WGeSi (Cmmm)

The starting structure is that of WSi2 (I4/mmm), with 1/2 of the Si replaced by Ge in one ordered arrangement.

GPAW relaxed the cell in PBEsol, with GPAW's PBE PAW data sets, plane waves to 500 eV, Gaussian smearing of 0.1 eV. A copy was also relaxed with the machine-learned potential MACE-MPA-0.

Computing times, on virtual CPUs of a shared server
Method | k-points | One run
PBEsol (GPAW) | 9×9×8 | 4.7 min on 2 CPUs
r2SCAN (GPAW) | 9×9×8 | 6.3 min on 4 CPUs
MACE-MPA-0 | n/a | under 1 s on 1 CPU
One run is the wall time to compute the 6-atom cell from scratch, at fixed geometry with those k-points, plus any analysis of its bands, orbitals and charges, which differs between methods.

The density of states is a broadened average over interpolated bands, and can be 20% or more from the value at the Fermi level itself.

data_WGeSi
_symmetry_space_group_name_H-M 'Cmmm'
_symmetry_Int_Tables_number 65
_cell_length_a 4.61
_cell_length_b 8.006
_cell_length_c 4.608
_cell_angle_alpha 90
_cell_angle_beta 90
_cell_angle_gamma 90
loop_
_atom_site_label
_atom_site_fract_x
_atom_site_fract_y
_atom_site_fract_z
Si1 0 0.1617 0.5
Ge1 0 0.3338 0
W1 0 0 0
W2 0 0.5 0.5

Property | Method and value
Formation energy (eV/atom) | PBEsol gives −0.215, MACE-MPA-0 gives −0.124
Volume per atom (Å³) | PBEsol gives 14.17, MACE-MPA-0 gives 14.42
Bulk modulus (GPa) | MACE-MPA-0 gives 229
Density of states at E_F (states/eV per atom) | PBEsol gives 0.18
Highest phonon at Γ (cm⁻¹) | PBEsol gives 403, MACE-MPA-0 gives 381

It has no band gap in PBEsol, and the states at the Fermi level are mainly W d.

At 0 K, PBEsol finds no imaginary vibration at the zone centre.